Relaxed structures: Mg2AgCd

In Mg2AgCd at 8 GPa, every Cd atom was replaced by Li, Zn or Pt. Each began in the structure of Mg2AgCd, and the atoms and the lattice relaxed at 8 GPa within its symmetry.

Mg2AgCd (Fm-3m), at 8 GPa, relaxed in LDA (Quantum ESPRESSO):
{"group": "Fm-3m", "cell": {"a": 6.409}, "sites": [["Ag", "4b", 0, 0, 0.5], ["Cd", "4a", 0, 0, 0], ["Mg", "8c", 0.25, 0.25, 0.25]]}

Mg2AgLi (Fm-3m), at 8 GPa, relaxed in PBEsol (VASP):
{"group": "Fm-3m", "cell": {"a": 6.335}, "sites": [["Ag", "4b", 0, 0, 0.5], ["Li", "4a", 0, 0, 0], ["Mg", "8c", 0.25, 0.25, 0.25]]}

Mg2AgLi (Fm-3m), at 8 GPa, relaxed in LDA (Quantum ESPRESSO):
{"group": "Fm-3m", "cell": {"a": 6.256}, "sites": [["Ag", "4b", 0, 0, 0.5], ["Li", "4a", 0, 0, 0], ["Mg", "8c", 0.25, 0.25, 0.25]]}

Mg2AgZn (Fm-3m), at 8 GPa, relaxed in PBEsol (VASP):
{"group": "Fm-3m", "cell": {"a": 6.326}, "sites": [["Ag", "4b", 0, 0, 0.5], ["Mg", "8c", 0.25, 0.25, 0.25], ["Zn", "4a", 0, 0, 0]]}

Mg2AgZn (Fm-3m), at 8 GPa, relaxed in LDA (Quantum ESPRESSO):
{"group": "Fm-3m", "cell": {"a": 6.246}, "sites": [["Ag", "4b", 0, 0, 0.5], ["Mg", "8c", 0.25, 0.25, 0.25], ["Zn", "4a", 0, 0, 0]]}

Mg2AgPt (Fm-3m), at 8 GPa, relaxed in PBEsol (VASP):
{"group": "Fm-3m", "cell": {"a": 6.257}, "sites": [["Ag", "4b", 0, 0, 0.5], ["Mg", "8c", 0.25, 0.25, 0.25], ["Pt", "4a", 0, 0, 0]]}

Mg2AgPt (Fm-3m), at 8 GPa, relaxed in LDA (Quantum ESPRESSO):
{"group": "Fm-3m", "cell": {"a": 6.192}, "sites": [["Ag", "4b", 0, 0, 0.5], ["Mg", "8c", 0.25, 0.25, 0.25], ["Pt", "4a", 0, 0, 0]]}

Mg2AgPt (Fm-3m), at 8 GPa, relaxed in r2SCAN (VASP):
{"group": "Fm-3m", "cell": {"a": 6.277}, "sites": [["Ag", "4b", 0, 0, 0.5], ["Mg", "8c", 0.25, 0.25, 0.25], ["Pt", "4a", 0, 0, 0]]}
